Crystal record: CaGeSe3 (R3c)

This crystal was modelled from ZnGeSe3 (R3c; itself made from ZnSnO3 by substitution) by replacing Zn by Ca.

How was it computed?
GPAW relaxed the cell in PBEsol, with GPAW's PBE PAW data sets, plane waves to 550 eV, Gaussian smearing of 0.1 eV. A copy was also relaxed with the machine-learned potential MACE-MPA-0.

Computing times, on virtual CPUs of a shared server
Method | k-points | One run
PBEsol (GPAW) | 6×6×6 | 6.6 min on 4 CPUs
MACE-MPA-0 | n/a | under 1 s on 1 CPU
One run is the wall time to compute the 10-atom cell from scratch, at fixed geometry with those k-points, plus any analysis of its bands, orbitals and charges, which differs between methods.

An atom moved by 0.8 Å as the cell relaxed, so its bonds may not be those that it was built with.

Where are the atoms?
data_CaGeSe3
_symmetry_space_group_name_H-M 'R3c'
_symmetry_Int_Tables_number 161
_cell_length_a 6.836
_cell_length_b 6.836
_cell_length_c 21.022
_cell_angle_alpha 90
_cell_angle_beta 90
_cell_angle_gamma 120
loop_
_atom_site_label
_atom_site_fract_x
_atom_site_fract_y
_atom_site_fract_z
Ca1 0 0 0.2153
Ge1 0 0 0.4552
Se1 0.0368 0.3049 0.1103

Ca has 6 Se at 2.94 to 2.96 Å; Ge has 3 Se at 2.30 Å.

What does the calculation predict?
Property | Method and value
Band gap (eV) | PBEsol gives 0.96
Formation energy (eV/atom) | PBEsol gives −0.777, MACE-MPA-0 gives −0.831
Volume per atom (Å³) | PBEsol gives 28.36, MACE-MPA-0 gives 30.80
Bulk modulus (GPa) | MACE-MPA-0 gives 25

In PBEsol the gap is direct; the valence edge is mainly Se p; the conduction edge is mainly Se p and Ge p.

What is known of its stability?
At 0 K, MACE-MPA-0 finds no imaginary vibration in a supercell of 80 atoms.